Orthorhombic TaW2MoC4 from first principles

The starting structure is that of WMoC2 (Pmm2), with half of the Mo replaced by Ta in one ordered arrangement.

We optimised the atoms and lattice with plane-wave PBEsol in our DFT code, keeping the symmetry. For comparison we relaxed it with the machine-learned potential SevenNet-0 and PBE (VASP).

Computing times, on virtual CPUs of a shared Intel Xeon (Granite Rapids) server
Method | k-points | One run
PBEsol (our DFT code) | 13×7×7 | 98 s on 1 CPU
PBE (VASP) | 13×7×7 | not given
r2SCAN (our DFT code) | 13×7×7 | 68 s on 1 CPU
SevenNet-0 | n/a | under 1 s on 1 CPU
One run is the wall time to compute the 8-atom cell from scratch, at fixed geometry with those k-points, plus any analysis of its bands, orbitals and charges, which differs between methods.

The formation energy's elemental references include diamond-cubic C. The resistivity is only the part that phonons cause in a perfect, ordered crystal, by the Boltzmann equation with harmonic phonons and no thermal expansion. In tests, half of 39 compounds measured 1.2 to 2 times PBEsol's, in part from their defects. A third measured more, carbides often several times as much, and a few somewhat less. Spin-orbit coupling is left out, and can matter with Ta or W: in tests with Ta, W, Re, Ir and Pt, leaving it out put the resistivity 4 to 36% low. The mean over directions is the inverse of the mean conductivity, and is near a polycrystal's value.

Property | Method and value
Formation energy (eV/atom) | PBEsol gives −0.248, SevenNet-0 gives −0.138, PBE gives −0.207
Volume per atom (Å³) | PBEsol gives 10.49, SevenNet-0 gives 10.86, PBE gives 10.77
Resistivity from phonons at 300 K (mean over directions), in μΩ cm | PBEsol gives 18.7
Bulk modulus (GPa) | PBEsol gives 372, SevenNet-0 gives 353

It has no band gap in PBEsol, and the states at the Fermi level are mainly W d, C p and Ta d.

At 0 K, PBEsol finds no imaginary vibration in a supercell of 96 atoms.

Orthorhombic, Pmm2 (No. 25), with a = 2.920 Å, b = 5.669 Å, c = 5.071 Å
C 2g (0, 0.241, 0.004), 2h (1/2, 0.248, 0.496)
Mo 1c (1/2, 0, 0.836)
Ta 1d (1/2, 1/2, 0.833)
W 1a (0, 0, 0.331), 1b (0, 1/2, 0.334)